Relaxed structures: WMoN3F3

In WMoN3F3, every W atom was replaced by Cr or Te. Each began in the structure of WMoN3F3, and the atoms and the lattice relaxed within its symmetry.

TeMoN3F3 (Cm), held on the lattice of WMoN3F3, relaxed in PBEsol (GPAW):
{"group": "Cm", "cell": {"a": 7.775, "b": 7.947, "c": 3.941, "beta": 90.67}, "sites": [["F", "2a", 0.2677, 0.5, 0.9006], ["F", "4b", 0.0216, 0.2357, 0.9367], ["Mo", "2a", 0.0133, 0, 0.8629], ["N", "2a", 0.0362, 0, 0.441], ["N", "2a", 0.2741, 0, 0.9372], ["N", "2a", 0.3841, 0, 0.7021], ["Te", "2a", 0.4814, 0, 0.2829]]}
